Relaxed structures: Cd7ZnSe8

In Cd7ZnSe8, every Se atom was replaced by S or Te. Each began in the structure of Cd7ZnSe8, and the atoms and the lattice relaxed within its symmetry.

Cd7ZnSe8 (P3m1), relaxed in r2SCAN (our DFT code):
{"group": "P3m1", "cell": {"a": 4.292, "c": 28.171}, "sites": [["Cd", "1a", 0, 0, 0.3716], ["Cd", "1a", 0, 0, 0.6253], ["Cd", "1a", 0, 0, 0.8791], ["Cd", "1c", "2/3", "1/3", 0.0062], ["Cd", "1c", "2/3", "1/3", 0.2446], ["Cd", "1c", "2/3", "1/3", 0.4985], ["Cd", "1c", "2/3", "1/3", 0.7522], ["Se", "1a", 0, 0, 0.2122], ["Se", "1a", 0, 0, 0.4657], ["Se", "1a", 0, 0, 0.7195], ["Se", "1a", 0, 0, 0.9733], ["Se", "1c", "2/3", "1/3", 0.1007], ["Se", "1c", "2/3", "1/3", 0.3388], ["Se", "1c", "2/3", "1/3", 0.5926], ["Se", "1c", "2/3", "1/3", 0.8464], ["Zn", "1a", 0, 0, 0.1249]]}

Cd7ZnSe8 (P3m1), relaxed in SG4 (VASP):
{"group": "P3m1", "cell": {"a": 4.265, "c": 27.953}, "sites": [["Cd", "1a", 0, 0, 0.3714], ["Cd", "1a", 0, 0, 0.6254], ["Cd", "1a", 0, 0, 0.8792], ["Cd", "1c", "2/3", "1/3", 0.0063], ["Cd", "1c", "2/3", "1/3", 0.2445], ["Cd", "1c", "2/3", "1/3", 0.4984], ["Cd", "1c", "2/3", "1/3", 0.7523], ["Se", "1a", 0, 0, 0.212], ["Se", "1a", 0, 0, 0.4657], ["Se", "1a", 0, 0, 0.7196], ["Se", "1a", 0, 0, 0.9735], ["Se", "1c", "2/3", "1/3", 0.1009], ["Se", "1c", "2/3", "1/3", 0.3387], ["Se", "1c", "2/3", "1/3", 0.5927], ["Se", "1c", "2/3", "1/3", 0.8466], ["Zn", "1a", 0, 0, 0.1244]]}

Cd7ZnS8 (P3m1), relaxed in r2SCAN (our DFT code):
{"group": "P3m1", "cell": {"a": 4.112, "c": 26.939}, "sites": [["Cd", "1a", 0, 0, 0.3712], ["Cd", "1a", 0, 0, 0.6253], ["Cd", "1a", 0, 0, 0.8794], ["Cd", "1c", "2/3", "1/3", 0.0067], ["Cd", "1c", "2/3", "1/3", 0.244], ["Cd", "1c", "2/3", "1/3", 0.4982], ["Cd", "1c", "2/3", "1/3", 0.7524], ["S", "1a", 0, 0, 0.2117], ["S", "1a", 0, 0, 0.4655], ["S", "1a", 0, 0, 0.7196], ["S", "1a", 0, 0, 0.9738], ["S", "1c", "2/3", "1/3", 0.1013], ["S", "1c", "2/3", "1/3", 0.3384], ["S", "1c", "2/3", "1/3", 0.5926], ["S", "1c", "2/3", "1/3", 0.8467], ["Zn", "1a", 0, 0, 0.1251]]}

Cd7ZnS8 (P3m1), relaxed in SG4 (VASP):
{"group": "P3m1", "cell": {"a": 4.083, "c": 26.714}, "sites": [["Cd", "1a", 0, 0, 0.3711], ["Cd", "1a", 0, 0, 0.6253], ["Cd", "1a", 0, 0, 0.8795], ["Cd", "1c", "2/3", "1/3", 0.0068], ["Cd", "1c", "2/3", "1/3", 0.2439], ["Cd", "1c", "2/3", "1/3", 0.4982], ["Cd", "1c", "2/3", "1/3", 0.7525], ["S", "1a", 0, 0, 0.2116], ["S", "1a", 0, 0, 0.4655], ["S", "1a", 0, 0, 0.7197], ["S", "1a", 0, 0, 0.9739], ["S", "1c", "2/3", "1/3", 0.1015], ["S", "1c", "2/3", "1/3", 0.3383], ["S", "1c", "2/3", "1/3", 0.5926], ["S", "1c", "2/3", "1/3", 0.8469], ["Zn", "1a", 0, 0, 0.1246]]}

Cd7ZnTe8 (P3m1), relaxed in r2SCAN (our DFT code):
{"group": "P3m1", "cell": {"a": 4.589, "c": 30.214}, "sites": [["Cd", "1a", 0, 0, 0.3723], ["Cd", "1a", 0, 0, 0.6254], ["Cd", "1a", 0, 0, 0.8786], ["Cd", "1c", "2/3", "1/3", 0.0054], ["Cd", "1c", "2/3", "1/3", 0.2457], ["Cd", "1c", "2/3", "1/3", 0.4988], ["Cd", "1c", "2/3", "1/3", 0.752], ["Te", "1a", 0, 0, 0.213], ["Te", "1a", 0, 0, 0.4661], ["Te", "1a", 0, 0, 0.7193], ["Te", "1a", 0, 0, 0.9725], ["Te", "1c", "2/3", "1/3", 0.0995], ["Te", "1c", "2/3", "1/3", 0.3395], ["Te", "1c", "2/3", "1/3", 0.5927], ["Te", "1c", "2/3", "1/3", 0.8459], ["Zn", "1a", 0, 0, 0.1248]]}

Cd7ZnTe8 (P3m1), relaxed in SG4 (VASP):
{"group": "P3m1", "cell": {"a": 4.547, "c": 29.883}, "sites": [["Cd", "1a", 0, 0, 0.3721], ["Cd", "1a", 0, 0, 0.6254], ["Cd", "1a", 0, 0, 0.8787], ["Cd", "1c", "2/3", "1/3", 0.0056], ["Cd", "1c", "2/3", "1/3", 0.2455], ["Cd", "1c", "2/3", "1/3", 0.4988], ["Cd", "1c", "2/3", "1/3", 0.7521], ["Te", "1a", 0, 0, 0.2129], ["Te", "1a", 0, 0, 0.4661], ["Te", "1a", 0, 0, 0.7194], ["Te", "1a", 0, 0, 0.9727], ["Te", "1c", "2/3", "1/3", 0.0998], ["Te", "1c", "2/3", "1/3", 0.3395], ["Te", "1c", "2/3", "1/3", 0.5927], ["Te", "1c", "2/3", "1/3", 0.846], ["Zn", "1a", 0, 0, 0.1245]]}

Cd7ZnS8 (P3m1), held on the lattice of Cd7ZnSe8, relaxed in r2SCAN (our DFT code):
{"group": "P3m1", "cell": {"a": 4.292, "c": 28.173}, "sites": [["Cd", "1a", 0, 0, 0.371], ["Cd", "1a", 0, 0, 0.625], ["Cd", "1a", 0, 0, 0.879], ["Cd", "1c", "2/3", "1/3", 0.006], ["Cd", "1c", "2/3", "1/3", 0.244], ["Cd", "1c", "2/3", "1/3", 0.498], ["Cd", "1c", "2/3", "1/3", 0.752], ["S", "1a", 0, 0, 0.2123], ["S", "1a", 0, 0, 0.4657], ["S", "1a", 0, 0, 0.7196], ["S", "1a", 0, 0, 0.9736], ["S", "1c", "2/3", "1/3", 0.1009], ["S", "1c", "2/3", "1/3", 0.3387], ["S", "1c", "2/3", "1/3", 0.5927], ["S", "1c", "2/3", "1/3", 0.8466], ["Zn", "1a", 0, 0, 0.1266]]}

Cd7ZnS8 (P3m1), held on the lattice of Cd7ZnSe8, relaxed in SG4 (VASP):
{"group": "P3m1", "cell": {"a": 4.265, "c": 27.954}, "sites": [["Cd", "1a", 0, 0, 0.371], ["Cd", "1a", 0, 0, 0.625], ["Cd", "1a", 0, 0, 0.879], ["Cd", "1c", "2/3", "1/3", 0.0061], ["Cd", "1c", "2/3", "1/3", 0.244], ["Cd", "1c", "2/3", "1/3", 0.4979], ["Cd", "1c", "2/3", "1/3", 0.752], ["S", "1a", 0, 0, 0.2124], ["S", "1a", 0, 0, 0.4657], ["S", "1a", 0, 0, 0.7197], ["S", "1a", 0, 0, 0.9737], ["S", "1c", "2/3", "1/3", 0.101], ["S", "1c", "2/3", "1/3", 0.3387], ["S", "1c", "2/3", "1/3", 0.5927], ["S", "1c", "2/3", "1/3", 0.8467], ["Zn", "1a", 0, 0, 0.1263]]}
